Relaxed structures: HfSeTe

Biaxial strain was applied to a sheet of HfSeTe in its plane. Positive strain is tensile. Only the atoms relaxed in the strained cells.

A sheet of HfSeTe, relaxed in RPBE (SIESTA):
3
Lattice="3.9357 0 0 -1.9679 3.4084 0 0 0 16.3792" pbc="T T F"
Te 0 0 6.517
Hf 0 2.272 8.373
Se 1.968 1.136 9.86

A sheet of HfSeTe, +1.2% biaxial strain in its plane, relaxed in PBE (GPAW):
3
Lattice="3.9147 0 0 -1.9573 3.3902 0 0 0 16.3792" pbc="T T F"
Te 0 0 6.539
Hf 0 2.26 8.376
Se 1.957 1.13 9.835

A sheet of HfSeTe, +1.2% biaxial strain in its plane, relaxed in PBEsol (VASP):
3
Lattice="3.8372 0 0 -1.9186 3.3231 0 0 0 16.3792" pbc="T T F"
Te 0 0 6.538
Hf 0 2.215 8.378
Se 1.919 1.108 9.834

A sheet of HfSeTe, +1.2% biaxial strain in its plane, relaxed in RPBE (SIESTA):
3
Lattice="3.983 0 0 -1.9915 3.4494 0 0 0 16.3792" pbc="T T F"
Te 0 0 6.538
Hf 0 2.3 8.374
Se 1.991 1.15 9.837

A sheet of HfSeTe, +2.4% biaxial strain in its plane, relaxed in PBE (GPAW):
3
Lattice="3.9611 0 0 -1.9805 3.4304 0 0 0 16.3792" pbc="T T F"
Te 0 0 6.56
Hf 0 2.287 8.377
Se 1.981 1.143 9.813

A sheet of HfSeTe, +2.4% biaxial strain in its plane, relaxed in PBEsol (VASP):
3
Lattice="3.8827 0 0 -1.9413 3.3625 0 0 0 16.3792" pbc="T T F"
Te 0 0 6.558
Hf 0 2.242 8.38
Se 1.941 1.121 9.812

A sheet of HfSeTe, +2.4% biaxial strain in its plane, relaxed in r2SCAN (GPAW):
3
Lattice="3.9819 0 0 -1.9909 3.4484 0 0 0 16.3792" pbc="T T F"
Te 0 0 6.591
Hf 0 2.299 8.376
Se 1.991 1.149 9.783

A sheet of HfSeTe, +2.4% biaxial strain in its plane, relaxed in RPBE (SIESTA):
3
Lattice="4.0302 0 0 -2.0151 3.4903 0 0 0 16.3792" pbc="T T F"
Te 0 0 6.558
Hf 0 2.327 8.376
Se 2.015 1.163 9.816

A sheet of HfSeTe, +4.8% biaxial strain in its plane, relaxed in PBE (GPAW):
3
Lattice="4.0539 0 0 -2.027 3.5108 0 0 0 16.3792" pbc="T T F"
Te 0 0 6.602
Hf 0 2.341 8.38
Se 2.027 1.17 9.767

A sheet of HfSeTe, +4.8% biaxial strain in its plane, relaxed in PBEsol (VASP):
3
Lattice="3.9737 0 0 -1.9868 3.4413 0 0 0 16.3792" pbc="T T F"
Te 0 0 6.602
Hf 0 2.294 8.382
Se 1.987 1.147 9.766

A sheet of HfSeTe, +4.8% biaxial strain in its plane, relaxed in RPBE (SIESTA):
3
Lattice="4.1247 0 0 -2.0623 3.5721 0 0 0 16.3792" pbc="T T F"
Te 0 0 6.599
Hf 0 2.381 8.379
Se 2.062 1.191 9.772
